Relaxed structures: Tl3TaS4

In Tl3TaS4, one Tl atom in 12 was replaced by Hg or Pb. All runs used one cell of 32 atoms, in which the atoms and the lattice relaxed.

Hg substituting for Tl in Tl3TaS4 (I-43m), 1 in 12, spin-polarized, relaxed in r2SCAN (VASP):
{"group": "I-4m2", "cell": {"a": 10.986, "c": 15.213}, "sites": [["Hg", "2a", 0, 0, 0], ["S", "8i", 0, 0.1665, 0.3276], ["S", "8i", 0, 0.1716, 0.847], ["S", "8i", 0, 0.3293, 0.5852], ["S", "8i", 0, 0.3317, 0.0874], ["Ta", "4e", 0, 0, 0.2391], ["Ta", "4f", 0, 0.5, 0.0001], ["Tl", "2b", 0, 0, 0.5], ["Tl", "2c", 0, 0.5, 0.25], ["Tl", "2d", 0, 0.5, 0.75], ["Tl", "8g", 0.2418, 0.2418, 0], ["Tl", "8h", 0.2459, 0.2541, 0.75]]}

Hg substituting for Tl in Tl3TaS4 (I-43m), 1 in 12, spin-polarized, relaxed in PBEsol (GPAW):
{"group": "I-4m2", "cell": {"a": 10.754, "c": 14.876}, "sites": [["Hg", "2a", 0, 0, 0], ["S", "8i", 0, 0.1691, 0.3293], ["S", "8i", 0, 0.1752, 0.8493], ["S", "8i", 0, 0.3255, 0.5868], ["S", "8i", 0, 0.3286, 0.0891], ["Ta", "4e", 0, 0, 0.2383], ["Ta", "4f", 0, 0.5, 0.5001], ["Tl", "2b", 0, 0, 0.5], ["Tl", "2c", 0, 0.5, 0.25], ["Tl", "2d", 0, 0.5, 0.75], ["Tl", "8g", 0.2427, 0.2427, 0], ["Tl", "8h", 0.2449, 0.2551, 0.75]]}

Pb substituting for Tl in Tl3TaS4 (I-43m), 1 in 12, relaxed in r2SCAN (VASP):
{"group": "I-4m2", "cell": {"a": 10.96, "c": 15.348}, "sites": [["Pb", "2a", 0, 0, 0], ["S", "8i", 0, 0.1681, 0.331], ["S", "8i", 0, 0.1691, 0.8431], ["S", "8i", 0, 0.3301, 0.5856], ["S", "8i", 0, 0.3304, 0.0864], ["Ta", "4e", 0, 0, 0.2443], ["Ta", "4f", 0, 0.5, 0.0002], ["Tl", "2b", 0, 0, 0.5], ["Tl", "2c", 0, 0.5, 0.25], ["Tl", "2d", 0, 0.5, 0.75], ["Tl", "8g", 0.2468, 0.2468, 0], ["Tl", "8h", 0.2489, 0.2511, 0.75]]}

Pb substituting for Tl in Tl3TaS4 (I-43m), 1 in 12, relaxed in PBEsol (GPAW):
{"group": "I-4m2", "cell": {"a": 10.716, "c": 15.025}, "sites": [["Pb", "2a", 0, 0, 0], ["S", "8i", 0, 0.1712, 0.3334], ["S", "8i", 0, 0.1731, 0.8443], ["S", "8i", 0, 0.3265, 0.0878], ["S", "8i", 0, 0.3266, 0.5875], ["Ta", "4e", 0, 0, 0.2445], ["Ta", "4f", 0, 0.5, 0], ["Tl", "2b", 0, 0, 0.5], ["Tl", "2c", 0, 0.5, 0.25], ["Tl", "2d", 0, 0.5, 0.75], ["Tl", "8g", 0.2481, 0.2481, 0], ["Tl", "8h", 0.2487, 0.2513, 0.75]]}
